Relaxed structures: La2NiS4

Films of La2NiS4 with (100) faces were cut to different thicknesses. Each has the bulk's composition, and bare surfaces. Indices refer to the conventional cell of the ordered crystal (I4/mmm). The in-plane lattice was held at the bulk's, and all atoms relaxed.

The (100) surface of La2NiS4 (I4/mmm), 4.7 Å film, spin-polarized, relaxed in PBE:
14
Lattice="14.7257 0 0 0 4.6972 0 0 0 15.347" pbc="T T F"
S 3.528 0 6.249
S 11.198 0 6.249
S 7.363 0 6.3
S 0 0 6.612
Ni 7.363 2.349 6.6
La 2.113 2.349 6.987
La 12.613 2.349 6.987
La 5.25 0 8.36
La 9.476 0 8.36
Ni 0 0 8.747
S 7.363 2.349 8.735
S 0 2.349 9.047
S 3.835 2.349 9.098
S 10.891 2.349 9.098

The (100) surface of La2NiS4 (I4/mmm), 7.0 Å film, spin-polarized, relaxed in PBE:
21
Lattice="14.7257 0 0 0 4.6972 0 0 0 17.6941" pbc="T T F"
S 3.596 0 6.282
S 11.129 0 6.282
S 7.363 0 6.472
S 0 0 6.603
La 2.119 2.349 6.674
Ni 7.363 2.349 6.747
La 12.607 2.349 6.674
Ni 0 0 8.847
La 5.225 0 8.847
La 9.5 0 8.847
S 0 2.349 8.847
S 3.738 2.349 8.847
S 7.363 2.349 8.847
S 10.988 2.349 8.847
Ni 7.363 2.349 10.948
La 2.119 2.349 11.02
La 12.607 2.349 11.02
S 0 0 11.091
S 7.363 0 11.222
S 3.596 0 11.412
S 11.129 0 11.412

The (100) surface of La2NiS4 (I4/mmm), 9.4 Å film, spin-polarized, relaxed in PBE:
28
Lattice="14.7257 0 0 0 4.6972 0 0 0 20.0411" pbc="T T F"
S 3.596 0 6.198
S 11.129 0 6.198
S 0 0 6.524
S 7.363 0 6.499
La 2.105 2.349 6.68
La 12.62 2.349 6.68
Ni 7.363 2.349 6.939
La 5.173 0 8.592
La 9.553 0 8.592
Ni 0 0 8.74
S 0 2.349 8.758
S 3.665 2.349 8.88
S 11.06 2.349 8.88
S 7.363 2.349 9.094
S 0 0 10.947
S 3.698 0 11.162
S 11.028 0 11.162
S 7.363 0 11.283
Ni 7.363 2.349 11.301
La 2.19 2.349 11.449
La 12.536 2.349 11.449
Ni 0 0 13.102
La 5.258 0 13.361
La 9.468 0 13.361
S 0 2.349 13.542
S 7.363 2.349 13.517
S 3.766 2.349 13.843
S 10.959 2.349 13.843

The (100) surface of La2NiS4 (I4/mmm), 11.7 Å film, spin-polarized, relaxed in PBE:
35
Lattice="14.7257 0 0 0 4.6972 0 0 0 22.3882" pbc="T T F"
S 3.58 0 6.194
S 11.145 0 6.194
S 7.363 0 6.433
S 0 0 6.702
La 2.109 2.349 6.679
La 12.617 2.349 6.679
Ni 7.363 2.349 6.829
La 5.213 0 8.641
La 9.512 0 8.641
S 0 2.349 8.833
S 3.706 2.349 8.826
S 11.02 2.349 8.826
Ni 0 0 8.929
S 7.363 2.349 8.974
S 0 0 11.194
S 3.751 0 11.194
S 7.363 0 11.194
S 10.975 0 11.194
La 2.151 2.349 11.194
Ni 7.363 2.349 11.194
La 12.575 2.349 11.194
S 7.363 2.349 13.414
Ni 0 0 13.459
S 0 2.349 13.555
S 3.706 2.349 13.562
S 11.02 2.349 13.562
La 5.213 0 13.747
La 9.512 0 13.747
Ni 7.363 2.349 15.559
S 0 0 15.687
La 2.109 2.349 15.709
La 12.617 2.349 15.709
S 7.363 0 15.955
S 3.58 0 16.194
S 11.145 0 16.194
